Relaxed structures: MgPd4Ag4

Biaxial strain was applied to MgPd4Ag4 in the (110) plane. Positive strain is tensile. Indices refer to the conventional cell of the ordered crystal (I4/mmm). The atoms and the rest of the lattice relaxed, so that the only stress is the imposed one.

MgPd4Ag4 (I4/mmm), -3% biaxial strain in the (110) plane, relaxed in r2SCAN (VASP):
{"group": "Fmmm", "cell": {"a": 3.968, "b": 11.533, "c": 12.359}, "sites": [["Ag", "8h", 0, 0.1667, 0.5], ["Ag", "8i", 0, 0, 0.3325], ["Mg", "4a", 0, 0, 0], ["Pd", "16m", 0, 0.1668, 0.1667]]}

MgPd4Ag4 (I4/mmm), -3% biaxial strain in the (110) plane, relaxed in PBEsol (VASP):
{"group": "Fmmm", "cell": {"a": 3.915, "b": 11.435, "c": 12.252}, "sites": [["Ag", "8h", 0, 0.167, 0.5], ["Ag", "8i", 0, 0, 0.3324], ["Mg", "4a", 0, 0, 0], ["Pd", "16m", 0, 0.1673, 0.1674]]}

MgPd4Ag4 (I4/mmm), -1.5% biaxial strain in the (110) plane, relaxed in r2SCAN (VASP):
{"group": "Fmmm", "cell": {"a": 4.03, "b": 11.711, "c": 12.131}, "sites": [["Ag", "8h", 0, 0.1672, 0.5], ["Ag", "8i", 0, 0, 0.3325], ["Mg", "4a", 0, 0, 0], ["Pd", "16m", 0, 0.1667, 0.1667]]}

MgPd4Ag4 (I4/mmm), -1.5% biaxial strain in the (110) plane, relaxed in PBEsol (VASP):
{"group": "Fmmm", "cell": {"a": 3.976, "b": 11.612, "c": 12.024}, "sites": [["Ag", "8h", 0, 0.1674, 0.5], ["Ag", "8i", 0, 0, 0.3323], ["Mg", "4a", 0, 0, 0], ["Pd", "16m", 0, 0.1673, 0.1674]]}

MgPd4Ag4 (I4/mmm), +1.5% biaxial strain in the (110) plane, relaxed in r2SCAN (VASP):
{"group": "Fmmm", "cell": {"a": 4.152, "b": 11.633, "c": 12.068}, "sites": [["Ag", "8h", 0, 0.1675, 0.5], ["Ag", "8i", 0, 0, 0.3321], ["Mg", "4a", 0, 0, 0], ["Pd", "16m", 0, 0.1666, 0.1665]]}

MgPd4Ag4 (I4/mmm), +1.5% biaxial strain in the (110) plane, relaxed in PBEsol (VASP):
{"group": "Fmmm", "cell": {"a": 4.097, "b": 11.535, "c": 11.965}, "sites": [["Ag", "8h", 0, 0.1678, 0.5], ["Ag", "8i", 0, 0, 0.332], ["Mg", "4a", 0, 0, 0], ["Pd", "16m", 0, 0.1673, 0.1673]]}

MgPd4Ag4 (I4/mmm), +3% biaxial strain in the (110) plane, relaxed in r2SCAN (VASP):
{"group": "Fmmm", "cell": {"a": 4.214, "b": 11.364, "c": 12.246}, "sites": [["Ag", "8h", 0, 0.1675, 0.5], ["Ag", "8i", 0, 0, 0.3319], ["Mg", "4a", 0, 0, 0], ["Pd", "16m", 0, 0.1664, 0.1663]]}

MgPd4Ag4 (I4/mmm), +3% biaxial strain in the (110) plane, relaxed in PBEsol (VASP):
{"group": "Fmmm", "cell": {"a": 4.158, "b": 11.279, "c": 12.142}, "sites": [["Ag", "8h", 0, 0.1678, 0.5], ["Ag", "8i", 0, 0, 0.3319], ["Mg", "4a", 0, 0, 0], ["Pd", "16m", 0, 0.1671, 0.1672]]}

MgPd4Ag4 (I4/mmm), +3% biaxial strain in the (110) plane, other dimensions held, relaxed in r2SCAN (VASP):
{"group": "Fmmm", "cell": {"a": 4.214, "b": 11.889, "c": 12.246}, "sites": [["Ag", "8h", 0, 0.1683, 0.5], ["Ag", "8i", 0, 0, 0.3315], ["Mg", "4a", 0, 0, 0], ["Pd", "16m", 0, 0.1669, 0.1668]]}

MgPd4Ag4 (I4/mmm), +3% biaxial strain in the (110) plane, other dimensions held, relaxed in PBEsol (VASP):
{"group": "Fmmm", "cell": {"a": 4.158, "b": 11.788, "c": 12.142}, "sites": [["Ag", "8h", 0, 0.1686, 0.5], ["Ag", "8i", 0, 0, 0.3314], ["Mg", "4a", 0, 0, 0], ["Pd", "16m", 0, 0.1677, 0.1678]]}
